Crystal record: LaYPdGa (Amm2)

LaYPdGa was built from LaYPdZn (Amm2) by replacing Zn by Ga.

How was it computed?
The geometry is from r2SCAN (500 eV cutoff) under symmetry constraints. Values from the hybrid HSE06 follow a separate relaxation.

Computing times, on virtual CPUs of a shared AMD EPYC server
Method | k-points | One run
r2SCAN | 8×10×10 | 82 s on 1 CPU
r2SCAN+SOC | 8×10×10 | 4.5 min on 2 CPUs
HSE06 | 7×8×8 | 3.2 min on 4 CPUs
One run is the wall time to compute the 4-atom cell from scratch, at fixed geometry with those k-points, plus any analysis of its bands, orbitals and charges, which differs between methods.

The plasma energy is the unscreened one, from the bands' slopes on the Fermi surface, which was sampled on a fine grid of its own, and not on the k-mesh. It is not the plasmon's energy, which is shifted by transitions between bands. Among metals that have been measured, Drude fits to optical data mostly come within 10% of such values for simple and noble metals. They are up to about 40% lower for transition metals and their compounds, and lower still for strongly correlated ones. The mean over directions is a root mean square. The resistivity is only the part that phonons cause in a perfect, ordered crystal, by the Boltzmann equation with harmonic phonons and no thermal expansion. In tests, half of 74 compounds measured 1.1 to 2 times r2SCAN's value, or 1.2 to 2.1 times PBEsol's, in part from their defects. A quarter measured more, carbides often several times as much, and a few about a third less than was computed. With a mean free path under about 3 nm a real metal's resistivity begins to saturate. That is left out, and may be why PBEsol puts titanium's and vanadium's about 25% high. Vanadium's is 60% high in r2SCAN, which makes its coupling too strong. The mean over directions is the inverse of the mean conductivity, and is near a polycrystal's value. HSE06 tends to make a metal's bands too wide and its moments too large, so a GGA is often nearer to measurement.

Where are the atoms?
data_LaYPdGa
_symmetry_space_group_name_H-M 'Amm2'
_symmetry_Int_Tables_number 38
_cell_length_a 4.496
_cell_length_b 4.377
_cell_length_c 10.224
_cell_angle_alpha 90
_cell_angle_beta 90
_cell_angle_gamma 90
loop_
_atom_site_label
_atom_site_fract_x
_atom_site_fract_y
_atom_site_fract_z
Ga1 0.5 0 0.5793
Y1 0.5 0 0.2801
Pd1 0 0 0.7182
La1 0 0 0.996

What does the calculation predict?
Property | r2SCAN | HSE06
Formation energy (eV/atom) | −0.753 | −0.809
Volume per atom (Å³) | 25.15 | 25.32
Resistivity from phonons at 300 K (mean over directions), in μΩ cm | 79.8 | n/a
Drude plasma energy (mean over directions), in eV | 2.93 | n/a

It has no band gap in r2SCAN. It has none in HSE06 either.

What is known of its stability?
At 0 K, r2SCAN finds no imaginary vibration in a supercell of 192 atoms.